Relaxed structures: PtGe

Films of PtGe with (001) faces were cut to different thicknesses. Each has the bulk's composition, and bare surfaces. The in-plane lattice was held at the bulk's, and all atoms relaxed.

The (001) surface of PtGe (Pnma), 6.1 Å film, relaxed in PBEsol (VASP):
8
Lattice="5.7392 0 0 0 3.7021 0 0 0 18.016" pbc="T T F"
Ge 4.304 2.777 6.43
Pt 2.958 0.926 7.628
Pt 5.65 0.926 7.628
Ge 1.435 2.777 8.223
Ge 4.304 0.926 9.792
Pt 0.089 2.777 10.388
Pt 2.781 2.777 10.388
Ge 1.435 0.926 11.586

The (001) surface of PtGe (Pnma), 9.1 Å film, relaxed in PBEsol (VASP):
12
Lattice="5.7392 0 0 0 3.7021 0 0 0 21.0616" pbc="T T F"
Ge 4.594 2.777 6.406
Pt 2.955 0.926 7.361
Pt 5.722 0.926 7.699
Ge 1.673 2.777 8.332
Ge 4.056 0.926 9.585
Pt 0.032 2.777 10.199
Pt 2.902 2.777 10.863
Ge 1.186 0.926 11.476
Ge 4.542 2.777 12.73
Pt 2.852 0.926 13.362
Pt 0.085 0.926 13.7
Ge 1.724 2.777 14.656

The (001) surface of PtGe (Pnma), 12.2 Å film, relaxed in PBEsol (VASP):
16
Lattice="5.7392 0 0 0 3.7021 0 0 0 24.1073" pbc="T T F"
Ge 4.592 2.777 6.409
Pt 2.914 0.926 7.347
Pt 5.676 0.926 7.749
Ge 1.654 2.777 8.323
Ge 3.975 0.926 9.584
Pt 5.735 2.777 10.183
Pt 2.869 2.777 10.877
Ge 1.092 0.926 11.496
Ge 4.648 2.777 12.611
Pt 2.87 0.926 13.23
Pt 0.004 0.926 13.924
Ge 1.765 2.777 14.523
Ge 4.085 0.926 15.784
Pt 0.063 2.777 16.358
Pt 2.825 2.777 16.76
Ge 1.147 0.926 17.698
